Relaxed structures: CaTl2Br4

Films of CaTl2Br4 were cut with (001) or (100) faces. Each has the bulk's composition, and bare surfaces. Indices refer to the conventional cell of the ordered crystal (C2/m). The in-plane lattice was held at the bulk's, and all atoms relaxed.

The (001) surface of CaTl2Br4 (C2/m), 15.8 Å film, relaxed in HSE06:
14
Lattice="4.3074 0 0 -2.1537 7.2858 0 0 0 26.3559" pbc="T T F"
Br 0 3.693 6.37
Tl 2.154 1.483 6.665
Br 2.154 6.549 8.552
Ca 0 4.64 9.074
Br 2.154 2.706 9.641
Tl 0 0.639 11.59
Br 0 5.491 11.823
Br 2.154 0.824 14.533
Tl 2.154 5.676 14.766
Br 0 3.609 16.715
Ca 2.154 1.675 17.282
Br 2.154 7.052 17.804
Tl 0 4.832 19.691
Br 2.154 2.622 19.986

The (001) surface of CaTl2Br4 (C2/m), 15.8 Å film, relaxed in PBEsol:
14
Lattice="4.2074 -0.0001 0 -2.1039 6.9879 0 0 0 26.3559" pbc="T T F"
Br 0 3.557 6.495
Tl 2.104 1.354 6.806
Br 2.104 6.34 8.696
Ca 0 4.432 9.176
Br 2.104 2.511 9.736
Tl 0 0.653 11.706
Br 0 5.19 11.918
Br 2.104 0.867 14.438
Tl 2.103 5.403 14.65
Br 0 3.546 16.62
Ca 2.104 1.625 17.18
Br 2.103 6.704 17.66
Tl 0 4.703 19.55
Br 2.104 2.5 19.861

The (001) surface of CaTl2Br4 (C2/m), 15.8 Å film, relaxed in r2SCAN:
14
Lattice="4.276 0 0 -2.138 7.0306 0 0 0 26.3559" pbc="T T F"
Br 0 3.56 6.402
Tl 2.138 1.321 6.659
Br 2.138 6.348 8.625
Ca 0 4.439 9.114
Br 2.138 2.504 9.652
Tl 0 0.681 11.691
Br 0 5.188 11.887
Br 2.138 0.906 14.469
Tl 2.138 5.413 14.665
Br 0 3.59 16.704
Ca 2.138 1.654 17.242
Br 2.138 6.776 17.731
Tl 0 4.772 19.697
Br 2.138 2.534 19.954
